Tetragonal Ta4BC from first principles

This crystal was derived from Ta2B (I4/mcm) by replacing 50% of the B by C in an ordered pattern, then rearranging the B and C atoms into a pattern of space group P4/nbm.

Method
r2SCAN: meta-GGA DFT (our DFT code), gave the structure
PET-OMAD-S: machine-learned potential, relaxed for itself

Computing times, on virtual CPUs of a shared Intel Xeon (Granite Rapids) server
Method | k-points | One run
r2SCAN (our DFT code) | 6×5×5 | 55 s on 1 CPU
r2SCAN (GPAW) | 6×5×5 | not given
MS2 (VASP) | 6×5×5 | not given
PET-OMAD-S | n/a | under 1 s on 1 CPU
One run is the wall time to compute the 12-atom cell from scratch, at fixed geometry with those k-points, plus any analysis of its bands, orbitals and charges, which differs between methods.

The density of states is a broadened average over interpolated bands, and can be 20% or more from the value at the Fermi level itself. The formation energy's elemental references include diamond-cubic C. The k-mesh alone can make changes of about 3% in the density of states, so its trend here is hardly resolved.

Structure
The crystal is tetragonal (P4/nbm). Its primitive cell in POSCAR format:
Ta4BC
1.0
4.9317 0 0
0 -5.6716 0
0 0 -5.6716
B C Ta
2 2 8
Direct
0.75 0 0
0.75 0.5 0.5
0.25 0.5 0.5
0.25 0 0
0.001 0.6697 0.8303
0.499 0.1697 0.3303
0.499 0.6697 0.1697
0.001 0.1697 0.6697
0.499 0.8303 0.6697
0.001 0.3303 0.1697
0.001 0.8303 0.3303
0.499 0.3303 0.8303

Stability
At 0 K, PET-OMAD-S finds no imaginary vibration in a supercell of 24 atoms. In r2SCAN another ordering, of space group P4/mcc, lies 10 meV/atom lower.

Properties
Property | Method and value
Formation energy (eV/atom) | r2SCAN gives −0.393, PET-OMAD-S gives −0.382
Volume per atom (Å³) | r2SCAN gives 13.22, PET-OMAD-S gives 13.01
Bulk modulus (GPa) | PET-OMAD-S gives 257
Density of states within 0.4 eV of E_F (states/eV per atom) | r2SCAN gives 0.41

It has no band gap in r2SCAN, and the states at the Fermi level are mainly Ta d.